Relaxed structures: Sn2Cu5Te7

A uniaxial stress strained Sn2Cu5Te7 along [001]. Positive strain is tensile. Indices refer to the conventional cell of the ordered crystal (C2). On the cubic axes of the simpler crystal in which Cu and Sn aren't told apart, [001] is of the type <310>. The atoms and the rest of the lattice relaxed, so that the only stress is the imposed one.

Sn2Cu5Te7 (C2), relaxed in PBEsol:
{"group": "C2", "cell": {"a": 13.475, "b": 6.019, "c": 9.521, "beta": 98.07}, "sites": [["Cu", "2b", 0, 0.7334, 0.5], ["Cu", "4c", 0.1459, 0.7382, 0.9255], ["Cu", "4c", 0.2146, 0.2343, 0.6419], ["Sn", "4c", 0.074, 0.2231, 0.2234], ["Te", "2a", 0, 0.5221, 0], ["Te", "4c", 0.0841, 0.9639, 0.7066], ["Te", "4c", 0.1488, 0.5047, 0.4466], ["Te", "4c", 0.2259, 0.961, 0.1373]]}

Sn2Cu5Te7 (C2), -1% uniaxial strain along [001], relaxed in PBEsol:
{"group": "C2", "cell": {"a": 13.502, "b": 6.049, "c": 9.426, "beta": 97.77}, "sites": [["Cu", "2b", 0, 0.7328, 0.5], ["Cu", "4c", 0.1459, 0.7376, 0.9255], ["Cu", "4c", 0.2145, 0.234, 0.6417], ["Sn", "4c", 0.0739, 0.2227, 0.2234], ["Te", "2a", 0, 0.522, 0], ["Te", "4c", 0.0841, 0.9646, 0.7064], ["Te", "4c", 0.1487, 0.505, 0.4467], ["Te", "4c", 0.2259, 0.9617, 0.1371]]}

Sn2Cu5Te7 (C2), -2% uniaxial strain along [001], relaxed in PBEsol:
{"group": "C2", "cell": {"a": 13.534, "b": 6.076, "c": 9.331, "beta": 97.47}, "sites": [["Cu", "2b", 0, 0.732, 0.5], ["Cu", "4c", 0.1458, 0.7372, 0.9253], ["Cu", "4c", 0.2146, 0.2336, 0.6415], ["Sn", "4c", 0.0739, 0.2221, 0.2233], ["Te", "2a", 0, 0.5222, 0], ["Te", "4c", 0.0841, 0.9657, 0.7059], ["Te", "4c", 0.1485, 0.505, 0.4467], ["Te", "4c", 0.226, 0.9622, 0.1368]]}

Sn2Cu5Te7 (C2), -3% uniaxial strain along [001], relaxed in PBEsol:
{"group": "C2", "cell": {"a": 13.56, "b": 6.106, "c": 9.236, "beta": 97.15}, "sites": [["Cu", "2b", 0, 0.7315, 0.5], ["Cu", "4c", 0.1458, 0.7363, 0.9255], ["Cu", "4c", 0.2144, 0.2333, 0.6415], ["Sn", "4c", 0.0738, 0.2219, 0.2236], ["Te", "2a", 0, 0.5218, 0], ["Te", "4c", 0.0841, 0.9662, 0.7057], ["Te", "4c", 0.1485, 0.5055, 0.4469], ["Te", "4c", 0.2259, 0.9631, 0.1365]]}

Sn2Cu5Te7 (C2), -3% uniaxial strain along [001], other dimensions held, relaxed in PBEsol:
{"group": "C2", "cell": {"a": 13.467, "b": 6.019, "c": 9.236, "beta": 97.83}, "sites": [["Cu", "2b", 0, 0.7306, 0.5], ["Cu", "4c", 0.1454, 0.7361, 0.9253], ["Cu", "4c", 0.2145, 0.2333, 0.6414], ["Sn", "4c", 0.0741, 0.221, 0.2234], ["Te", "2a", 0, 0.5227, 0], ["Te", "4c", 0.0842, 0.9665, 0.7057], ["Te", "4c", 0.1487, 0.5068, 0.4467], ["Te", "4c", 0.2262, 0.9626, 0.1364]]}
